Relaxed structures: Ga3Al4P4As3

In Ga3Al4P4As3, one P atom in 12 (site 2 of 4) was replaced by S, Sb or Te. All runs used one cell of 42 atoms, in which the atoms and the lattice relaxed.

Ga3Al4P4As3 (R3m), relaxed in r2SCAN:
{"group": "R3m", "cell": {"a": 3.926, "c": 67.381}, "sites": [["Al", "3a", 0, 0, 0.0008], ["Al", "3a", 0, 0, 0.1428], ["Al", "3a", 0, 0, 0.285], ["Al", "3a", 0, 0, 0.5691], ["As", "3a", 0, 0, 0.0372], ["As", "3a", 0, 0, 0.3214], ["As", "3a", 0, 0, 0.6056], ["Ga", "3a", 0, 0, 0.4297], ["Ga", "3a", 0, 0, 0.7167], ["Ga", "3a", 0, 0, 0.856], ["P", "3a", 0, 0, 0.1779], ["P", "3a", 0, 0, 0.4649], ["P", "3a", 0, 0, 0.7517], ["P", "3a", 0, 0, 0.8912]]}

Ga3Al4P4As3 (R3m), relaxed in PBEsol:
{"group": "R3m", "cell": {"a": 3.92, "c": 67.297}, "sites": [["Al", "3a", 0, 0, 0.0009], ["Al", "3a", 0, 0, 0.1428], ["Al", "3a", 0, 0, 0.285], ["Al", "3a", 0, 0, 0.569], ["As", "3a", 0, 0, 0.0374], ["As", "3a", 0, 0, 0.3214], ["As", "3a", 0, 0, 0.6054], ["Ga", "3a", 0, 0, 0.4297], ["Ga", "3a", 0, 0, 0.7168], ["Ga", "3a", 0, 0, 0.8559], ["P", "3a", 0, 0, 0.1779], ["P", "3a", 0, 0, 0.4649], ["P", "3a", 0, 0, 0.7518], ["P", "3a", 0, 0, 0.8911]]}

Ga3Al4P4As3 (R3m), relaxed in r2SCANh:
{"group": "R3m", "cell": {"a": 3.92, "c": 67.283}, "sites": [["Al", "3a", 0, 0, 0.4309], ["Al", "3a", 0, 0, 0.715], ["Al", "3a", 0, 0, 0.8572], ["Al", "3a", 0, 0, 0.9992], ["As", "3a", 0, 0, 0.3944], ["As", "3a", 0, 0, 0.6786], ["As", "3a", 0, 0, 0.9628], ["Ga", "3a", 0, 0, 0.144], ["Ga", "3a", 0, 0, 0.2833], ["Ga", "3a", 0, 0, 0.5704], ["P", "3a", 0, 0, 0.1088], ["P", "3a", 0, 0, 0.2483], ["P", "3a", 0, 0, 0.5351], ["P", "3a", 0, 0, 0.822]]}

S substituting for P (site 2 of 4) in Ga3Al4P4As3 (R3m), 1 in 12, spin-polarized, relaxed in r2SCAN:
42
Lattice="0.0026 6.8207 -0.0007 5.9108 3.4126 -0.0015 -1.9659 -1.135 -22.3395" pbc="T T T"
Al 0.005 2.277 -22.29
Al 1.976 5.687 -22.289
Al 3.948 9.097 -22.291
As 0.006 2.277 -19.837
As 3.946 2.278 -19.838
As 1.977 5.688 -19.835
Ga 0.004 0.003 -18.98
Ga 1.975 3.413 -18.98
Ga 3.948 6.825 -18.981
P 0 0.003 -16.62
P 1.974 3.41 -16.621
P 3.947 6.825 -16.621
Ga 0.012 4.553 -15.876
Ga 3.936 4.554 -15.876
Ga 1.975 7.951 -15.876
P 0.014 4.554 -13.494
P 3.936 4.556 -13.495
P 1.976 7.95 -13.495
Al 0.004 2.275 -12.791
Al 3.943 2.277 -12.791
Al 1.975 5.686 -12.755
P 0.004 2.271 -10.432
P 3.94 2.28 -10.433
S 1.973 5.685 -10.395
Ga -0.102 0.056 -9.64
Ga 1.969 3.295 -9.641
Ga 4.046 6.882 -9.645
P 1.974 3.421 -7.302
P 0.013 6.818 -7.302
P 3.939 6.82 -7.305
Al 1.973 1.141 -6.564
Al 0.002 4.547 -6.565
Al 3.946 4.549 -6.565
As 1.971 1.14 -4.111
As 0.001 4.547 -4.11
As 3.943 4.548 -4.111
Al 0.001 2.274 -3.254
Al 3.94 2.275 -3.254
Al 1.972 5.685 -3.26
As 0.001 2.273 -0.801
As 3.94 2.275 -0.802
As 1.972 5.685 -0.805

S substituting for P (site 2 of 4) in Ga3Al4P4As3 (R3m), 1 in 12, spin-polarized, relaxed in PBEsol:
42
Lattice="0.0027 6.8123 -0.0006 5.9036 3.4085 -0.0013 -1.9641 -1.134 -22.295" pbc="T T T"
Al 0.004 2.274 -22.237
Al 1.972 5.679 -22.234
Al 3.943 9.085 -22.238
As 0.006 2.274 -19.786
As 3.941 2.275 -19.786
As 1.975 5.68 -19.782
Ga 0.003 0.003 -18.93
Ga 1.973 3.408 -18.93
Ga 3.943 6.817 -18.931
P -0.001 0.004 -16.576
P 1.971 3.404 -16.576
P 3.943 6.817 -16.577
Ga 0.012 4.548 -15.849
Ga 3.93 4.549 -15.848
Ga 1.973 7.94 -15.848
P 0.014 4.549 -13.469
P 3.93 4.55 -13.47
P 1.974 7.939 -13.47
Al 0.003 2.272 -12.775
Al 3.938 2.274 -12.776
Al 1.972 5.679 -12.735
P 0.003 2.269 -10.418
P 3.935 2.276 -10.419
S 1.971 5.678 -10.37
Ga -0.093 0.051 -9.629
Ga 1.966 3.301 -9.629
Ga 4.031 6.868 -9.633
P 1.972 3.418 -7.294
P 0.014 6.809 -7.294
P 3.932 6.811 -7.296
Al 1.97 1.142 -6.559
Al 0 4.541 -6.559
Al 3.943 4.543 -6.56
As 1.968 1.139 -4.109
As 0 4.541 -4.109
As 3.939 4.542 -4.109
Al 1.97 5.678 -3.255
Al 0 2.271 -3.246
Al 3.935 2.272 -3.247
As 0 2.27 -0.797
As 3.935 2.272 -0.797
As 1.97 5.678 -0.803

S substituting for P (site 2 of 4) in Ga3Al4P4As3 (R3m), 1 in 12, spin-polarized, relaxed in r2SCANh:
42
Lattice="0.0039 6.8072 -0.0009 5.9011 3.407 -0.0018 -1.9617 -1.1326 -22.3023" pbc="T T T"
Al 0.006 2.272 -22.254
Al 1.974 5.676 -22.253
Al 3.943 9.081 -22.256
As 0.006 2.272 -19.804
As 3.939 2.274 -19.805
As 1.974 5.676 -19.803
Ga 0.003 0.003 -18.95
Ga 1.972 3.406 -18.951
Ga 3.941 6.812 -18.952
P 0.002 0.004 -16.594
P 1.973 3.404 -16.594
P 3.943 6.813 -16.595
Ga 0.014 4.545 -15.846
Ga 3.931 4.547 -15.847
Ga 1.974 7.936 -15.847
P 0.015 4.545 -13.471
P 3.93 4.548 -13.472
P 1.974 7.934 -13.472
Al 0.004 2.27 -12.765
Al 3.937 2.273 -12.766
Al 1.972 5.675 -12.73
P 0.007 2.268 -10.412
P 3.936 2.277 -10.413
S 1.971 5.675 -10.375
Ga -0.099 0.055 -9.625
Ga 1.967 3.291 -9.626
Ga 4.04 6.869 -9.633
P 1.972 3.415 -7.291
P 0.015 6.806 -7.291
P 3.934 6.808 -7.295
Al 1.971 1.139 -6.555
Al 0.003 4.538 -6.555
Al 3.94 4.542 -6.555
As 1.968 1.138 -4.104
As 0.002 4.538 -4.105
As 3.938 4.54 -4.105
Al 3.934 2.271 -3.25
Al 1.97 5.674 -3.256
Al 0.001 2.269 -3.249
As 0.001 2.269 -0.8
As 3.934 2.271 -0.801
As 1.97 5.674 -0.804

Sb substituting for P (site 2 of 4) in Ga3Al4P4As3 (R3m), 1 in 12, relaxed in r2SCAN:
42
Lattice="0 6.8391 0.0001 5.9229 3.4196 0.0001 -1.9746 -1.14 -22.584" pbc="T T T"
Al 0 2.277 -22.527
Al 3.946 2.281 -22.527
Al 1.976 5.7 -22.535
As 0 2.279 -20.072
As 3.947 2.28 -20.072
As 1.975 5.7 -20.084
Ga 1.974 3.424 -19.224
Ga 0.004 6.836 -19.224
Ga 3.945 6.837 -19.224
P 1.974 3.432 -16.865
P 0.01 6.833 -16.865
P 3.938 6.833 -16.865
Ga 1.974 1.161 -16.111
Ga -0.019 4.549 -16.11
Ga 3.967 4.549 -16.111
P 1.974 1.166 -13.735
P -0.023 4.546 -13.735
P 3.972 4.546 -13.735
Al 1.974 5.699 -13.118
Al 0 2.28 -12.927
Al 3.948 2.28 -12.927
P 0 2.28 -10.522
P 3.948 2.28 -10.522
Sb 1.974 5.699 -10.524
Ga -0.145 0.084 -9.674
Ga 1.974 3.252 -9.674
Ga 4.094 6.923 -9.674
P -0.022 0.013 -7.306
P 1.974 3.394 -7.305
P 3.97 6.852 -7.306
Al 0.007 4.563 -6.558
Al 3.941 4.564 -6.558
Al 1.974 7.971 -6.558
As 0.007 4.564 -4.1
As 3.941 4.564 -4.1
As 1.975 7.97 -4.1
Al 0.001 2.279 -3.257
Al 3.949 2.281 -3.257
Al 1.974 5.699 -3.234
As 0.001 2.279 -0.799
As 3.948 2.281 -0.799
As 1.973 5.698 -0.783

Sb substituting for P (site 2 of 4) in Ga3Al4P4As3 (R3m), 1 in 12, relaxed in PBEsol:
42
Lattice="0 6.8276 0.0001 5.9129 3.4138 0.0001 -1.9714 -1.1382 -22.5516" pbc="T T T"
Al -0.001 2.272 -22.488
Al 3.938 2.277 -22.488
Al 1.974 5.691 -22.498
As 0 2.274 -20.034
As 3.94 2.276 -20.034
As 1.972 5.69 -20.048
Ga 1.97 3.419 -19.187
Ga 0.004 6.824 -19.187
Ga 3.938 6.825 -19.187
P 1.97 3.427 -16.833
P 0.011 6.82 -16.833
P 3.93 6.821 -16.833
Ga 1.971 1.16 -16.085
Ga -0.019 4.54 -16.084
Ga 3.961 4.54 -16.085
P 1.971 1.166 -13.715
P -0.025 4.538 -13.714
P 3.966 4.538 -13.715
Al 1.971 5.69 -13.103
Al 0 2.276 -12.908
Al 3.942 2.276 -12.908
P 0 2.276 -10.509
P 3.942 2.276 -10.509
Sb 1.971 5.69 -10.511
Ga -0.148 0.085 -9.664
Ga 1.971 3.243 -9.664
Ga 4.089 6.913 -9.665
P -0.022 0.013 -7.303
P 1.971 3.389 -7.303
P 3.964 6.84 -7.304
Al 0.008 4.556 -6.558
Al 3.934 4.557 -6.558
Al 1.971 7.956 -6.558
As 0.008 4.557 -4.102
As 3.933 4.558 -4.101
As 1.972 7.955 -4.101
Al 0.001 2.275 -3.255
Al 3.942 2.277 -3.255
Al 1.97 5.689 -3.228
As 0.001 2.275 -0.799
As 3.942 2.278 -0.799
As 1.969 5.689 -0.779

Sb substituting for P (site 2 of 4) in Ga3Al4P4As3 (R3m), 1 in 12, relaxed in r2SCANh:
42
Lattice="0 6.8283 0 5.9135 3.4142 0 -1.9712 -1.1381 -22.5501" pbc="T T T"
Al 0 2.273 -22.493
Al 3.94 2.277 -22.493
Al 1.974 5.692 -22.501
As 1.972 5.691 -20.053
As 0 2.275 -20.042
As 3.941 2.277 -20.042
Ga 1.971 3.419 -19.196
Ga 0.004 6.826 -19.196
Ga 3.939 6.826 -19.196
P 1.971 3.426 -16.84
P 0.01 6.822 -16.84
P 3.932 6.822 -16.84
Ga 1.971 1.159 -16.088
Ga -0.018 4.542 -16.087
Ga 3.96 4.542 -16.088
P 1.971 1.165 -13.716
P -0.023 4.539 -13.715
P 3.965 4.539 -13.716
Al 1.971 5.69 -13.097
Al 0 2.276 -12.908
Al 3.942 2.276 -12.908
P 0 2.276 -10.506
P 3.942 2.276 -10.506
Sb 1.971 5.69 -10.507
Ga -0.144 0.083 -9.659
Ga 1.971 3.248 -9.659
Ga 4.087 6.912 -9.66
P -0.022 0.013 -7.295
P 1.971 3.389 -7.295
P 3.964 6.841 -7.295
Al 0.007 4.556 -6.548
Al 3.935 4.557 -6.548
Al 1.971 7.958 -6.548
As 0.007 4.556 -4.093
As 3.935 4.557 -4.093
As 1.972 7.957 -4.093
Al 0.001 2.276 -3.251
Al 3.942 2.277 -3.251
Al 1.97 5.69 -3.229
As 0.001 2.275 -0.797
As 3.942 2.277 -0.797
As 1.97 5.69 -0.781

Te substituting for P (site 2 of 4) in Ga3Al4P4As3 (R3m), 1 in 12, relaxed in r2SCAN:
42
Lattice="0.0055 6.8589 -0.0029 5.9482 3.4342 -0.0058 -1.9661 -1.1351 -22.4619" pbc="T T T"
Al 0.017 2.294 -22.41
Al 3.98 2.299 -22.413
Al 2.004 5.727 -22.418
As 0.018 2.295 -19.957
As 3.981 2.299 -19.96
As 2.003 5.727 -19.966
Ga 1.999 3.443 -19.117
Ga 0.023 6.866 -19.117
Ga 3.983 6.87 -19.119
P 1.998 3.448 -16.756
P 0.027 6.862 -16.756
P 3.974 6.865 -16.757
Ga 1.995 1.165 -16.038
Ga 0.005 4.574 -16.038
Ga 3.991 4.576 -16.041
P 1.996 1.175 -13.645
P -0.001 4.57 -13.644
P 4 4.572 -13.648
Al 2 5.725 -13.086
Al 0.013 2.293 -12.894
Al 3.977 2.296 -12.896
P 0.01 2.285 -10.497
P 3.968 2.297 -10.5
Te 1.995 5.722 -10.427
Ga -0.238 0.138 -9.596
Ga 1.985 3.156 -9.599
Ga 4.219 7.006 -9.606
P -0.011 0.013 -7.269
P 1.99 3.416 -7.272
P 3.992 6.876 -7.274
Al 0.018 4.581 -6.539
Al 3.962 4.584 -6.541
Al 1.993 7.994 -6.541
As 0.01 4.576 -4.088
As 3.963 4.579 -4.091
As 1.989 7.999 -4.091
Al 3.965 2.289 -3.25
Al 0.001 2.287 -3.247
Al 1.987 5.718 -3.239
As 0.002 2.285 -0.793
As 3.965 2.29 -0.796
As 1.986 5.717 -0.787

Te substituting for P (site 2 of 4) in Ga3Al4P4As3 (R3m), 1 in 12, relaxed in PBEsol:
42
Lattice="0.0081 6.8455 -0.0036 5.9406 3.4298 -0.0071 -1.9599 -1.1315 -22.4118" pbc="T T T"
Al 0.021 2.291 -22.353
Al 3.978 2.298 -22.357
Al 2.008 5.72 -22.362
As 0.022 2.292 -19.901
As 3.979 2.298 -19.905
As 2.006 5.719 -19.912
Ga 2 3.439 -19.065
Ga 0.028 6.854 -19.065
Ga 3.982 6.859 -19.068
P 2 3.445 -16.71
P 0.033 6.85 -16.71
P 3.974 6.855 -16.711
Ga 1.995 1.165 -16.002
Ga 0.009 4.566 -16.002
Ga 3.99 4.57 -16.006
P 1.997 1.177 -13.617
P 0.003 4.562 -13.615
P 4.001 4.566 -13.62
Al 2.002 5.716 -13.071
Al 0.016 2.29 -12.873
Al 3.974 2.294 -12.876
P 0.012 2.28 -10.48
P 3.963 2.295 -10.483
Te 1.996 5.713 -10.412
Ga -0.233 0.134 -9.58
Ga 1.983 3.156 -9.583
Ga 4.212 6.993 -9.591
P -0.007 0.013 -7.258
P 1.991 3.413 -7.261
P 3.99 6.864 -7.264
Al 0.021 4.573 -6.534
Al 3.96 4.577 -6.536
Al 1.995 7.982 -6.536
As 0.013 4.568 -4.085
As 3.958 4.571 -4.09
As 1.989 7.983 -4.09
Al 0.001 2.282 -3.242
Al 3.959 2.285 -3.246
Al 1.986 5.707 -3.231
As 0.004 2.281 -0.791
As 3.96 2.288 -0.795
As 1.985 5.707 -0.783
